Relaxed structures: Hf3B2Bi

One point defect at a time was put into Hf3B2Bi: B vacancy; Bi vacancy; N interstitial. The perfect cell has 36 atoms. Its lattice was held, and the atoms relaxed.

Hf3B2Bi (P63/mmc), relaxed in r2SCAN:
{"group": "P6_3/mmc", "cell": {"a": 3.486, "c": 20.028}, "sites": [["B", "4f", "1/3", "2/3", 0.5721], ["Bi", "2b", 0, 0, 0.25], ["Hf", "2a", 0, 0, 0], ["Hf", "4f", "1/3", "2/3", 0.1296]]}

Hf3B2Bi (P63/mmc), relaxed in PBEsol:
{"group": "P6_3/mmc", "cell": {"a": 3.453, "c": 19.886}, "sites": [["B", "4f", "1/3", "2/3", 0.5715], ["Bi", "2b", 0, 0, 0.25], ["Hf", "2a", 0, 0, 0], ["Hf", "4f", "1/3", "2/3", 0.1303]]}

A neutral B vacancy in Hf3B2Bi (P63/mmc), 36-atom cell, relaxed in r2SCAN:
{"group": "P31m", "cell": {"a": 6.038, "c": 20.028}, "sites": [["B", "1a", 0, 0, 0.9272], ["B", "2b", "1/3", "2/3", 0.5715], ["B", "2b", "1/3", "2/3", 0.9271], ["B", "3c", 0, 0.3294, 0.4299], ["B", "3c", 0, 0.3335, 0.0719], ["Bi", "3c", 0, 0.6671, 0.2505], ["Bi", "3c", 0, 0.6678, 0.7493], ["Hf", "1a", 0, 0, 0.1297], ["Hf", "1a", 0, 0, 0.3701], ["Hf", "2b", "1/3", "2/3", 0.1296], ["Hf", "2b", "1/3", "2/3", 0.3711], ["Hf", "3c", 0, 0.333, 0.8698], ["Hf", "3c", 0, 0.3431, 0.6311], ["Hf", "3c", 0, 0.6545, 0.4986], ["Hf", "3c", 0, 0.6668, 0.9998]]}

A neutral B vacancy in Hf3B2Bi (P63/mmc), 36-atom cell, relaxed in PBEsol:
{"group": "P31m", "cell": {"a": 5.981, "c": 19.886}, "sites": [["B", "1a", 0, 0, 0.9278], ["B", "2b", "1/3", "2/3", 0.571], ["B", "2b", "1/3", "2/3", 0.9277], ["B", "3c", 0, 0.3294, 0.4304], ["B", "3c", 0, 0.3335, 0.0713], ["Bi", "3c", 0, 0.6667, 0.2504], ["Bi", "3c", 0, 0.6668, 0.7495], ["Hf", "1a", 0, 0, 0.1301], ["Hf", "1a", 0, 0, 0.3696], ["Hf", "2b", "1/3", "2/3", 0.13], ["Hf", "2b", "1/3", "2/3", 0.3709], ["Hf", "3c", 0, 0.333, 0.8693], ["Hf", "3c", 0, 0.3405, 0.6311], ["Hf", "3c", 0, 0.6563, 0.4989], ["Hf", "3c", 0, 0.6669, 0.9998]]}

A neutral Bi vacancy in Hf3B2Bi (P63/mmc), 36-atom cell, relaxed in r2SCAN:
{"group": "P-62m", "cell": {"a": 6.038, "c": 20.028}, "sites": [["B", "6i", 0, 0.3335, 0.3217], ["B", "6i", 0, 0.6681, 0.1764], ["Bi", "1b", 0, 0, 0.5], ["Bi", "2c", "1/3", "2/3", 0], ["Bi", "2d", "1/3", "2/3", 0.5], ["Hf", "2e", 0, 0, 0.2492], ["Hf", "4h", "1/3", "2/3", 0.2498], ["Hf", "6i", 0, 0.3382, 0.1201], ["Hf", "6i", 0, 0.6666, 0.3799]]}

A neutral Bi vacancy in Hf3B2Bi (P63/mmc), 36-atom cell, relaxed in PBEsol:
{"group": "P-62m", "cell": {"a": 5.981, "c": 19.886}, "sites": [["B", "6i", 0, 0.3336, 0.321], ["B", "6i", 0, 0.6672, 0.1769], ["Bi", "1b", 0, 0, 0.5], ["Bi", "2c", "1/3", "2/3", 0], ["Bi", "2d", "1/3", "2/3", 0.5], ["Hf", "2e", 0, 0, 0.2491], ["Hf", "4h", "1/3", "2/3", 0.2495], ["Hf", "6i", 0, 0.3356, 0.1192], ["Hf", "6i", 0, 0.6667, 0.3804]]}

A neutral N interstitial in Hf3B2Bi (P63/mmc), 36-atom cell, relaxed in r2SCAN:
{"group": "P31m", "cell": {"a": 6.038, "c": 20.028}, "sites": [["B", "1a", 0, 0, 0.0682], ["B", "1a", 0, 0, 0.4366], ["B", "2b", "1/3", "2/3", 0.0684], ["B", "2b", "1/3", "2/3", 0.4285], ["B", "3c", 0, 0.6665, 0.9251], ["B", "3c", 0, 0.6668, 0.5728], ["Bi", "3c", 0, 0.3335, 0.7494], ["Bi", "3c", 0, 0.339, 0.2441], ["Hf", "1a", 0, 0, 0.6311], ["Hf", "1a", 0, 0, 0.8679], ["Hf", "2b", "1/3", "2/3", 0.631], ["Hf", "2b", "1/3", "2/3", 0.8678], ["Hf", "3c", 0, 0.3337, 0.9967], ["Hf", "3c", 0, 0.3368, 0.5026], ["Hf", "3c", 0, 0.6542, 0.3668], ["Hf", "3c", 0, 0.6677, 0.1258], ["N", "1a", 0, 0, 0.3647]]}

A neutral N interstitial in Hf3B2Bi (P63/mmc), 36-atom cell, relaxed in PBEsol:
{"group": "P31m", "cell": {"a": 5.981, "c": 19.886}, "sites": [["B", "1a", 0, 0, 0.0678], ["B", "1a", 0, 0, 0.4352], ["B", "2b", "1/3", "2/3", 0.0681], ["B", "2b", "1/3", "2/3", 0.4296], ["B", "3c", 0, 0.6666, 0.9258], ["B", "3c", 0, 0.6669, 0.5721], ["Bi", "3c", 0, 0.3339, 0.7494], ["Bi", "3c", 0, 0.3379, 0.2445], ["Hf", "1a", 0, 0, 0.6314], ["Hf", "1a", 0, 0, 0.8674], ["Hf", "2b", "1/3", "2/3", 0.6313], ["Hf", "2b", "1/3", "2/3", 0.8675], ["Hf", "3c", 0, 0.3338, 0.9968], ["Hf", "3c", 0, 0.3358, 0.5023], ["Hf", "3c", 0, 0.6535, 0.3668], ["Hf", "3c", 0, 0.6679, 0.1266], ["N", "1a", 0, 0, 0.3621]]}
